Monoclinic Na2HfWO6 from first principles

Na2HfWO6 was derived from Li2HfMoO6 (C2; itself made from LiNbO3 by substitution) by replacing Mo by W, then replacing Li by Na.

PBE: plane-wave DFT (VASP), gave the structure
HSE06@PBE: hybrid DFT (GPAW), at the PBE geometry
PET-OMat-S: machine-learned potential, relaxed for itself

Computing times, on virtual CPUs of a shared server
Method | k-points | One run
PBE (VASP) | 5×5×5 | not given
HSE06@PBE (GPAW) | 3×3×3 | 1.7 min on 4 CPUs
PET-OMat-S | n/a | under 1 s on 1 CPU
One run is the wall time to compute the 10-atom cell from scratch, at fixed geometry with those k-points, plus any analysis of its bands, orbitals and charges, which differs between methods.

Spin-orbit coupling is left out of the properties listed below, though the crystal holds W.

The crystal is monoclinic, C2 (No. 5), with a = 5.248 Å, b = 9.770 Å, c = 5.630 Å, β = 102.2°. Its sites are Na 2b (0, 0.649, 1/2), 2b (0, 0.355, 1/2); O 4c (0.177, 0.989, 0.193), 4c (0.239, 0.711, 0.211), 4c (0.262, 0.299, 0.209); W 2a (0, 0.838, 0); Hf 2a (0, 0.159, 0). Hf has 6 O at 2.06 to 2.12 Å; W has 6 O at 1.93 to 1.98 Å.

At 0 K, PET-OMat-S finds no imaginary vibration in a supercell of 80 atoms.

Property | Method and value
Band gap (eV) | PBE gives 3.50, HSE06@PBE gives 5.32
Formation energy (eV/atom) | PBE gives −2.508
Volume per atom (Å³) | PBE gives 14.11, PET-OMat-S gives 14.16
Bulk modulus (GPa) | PET-OMat-S gives 67

In PBE the gap is nearly direct; the valence edge is mainly O p; the conduction edge is mainly W d.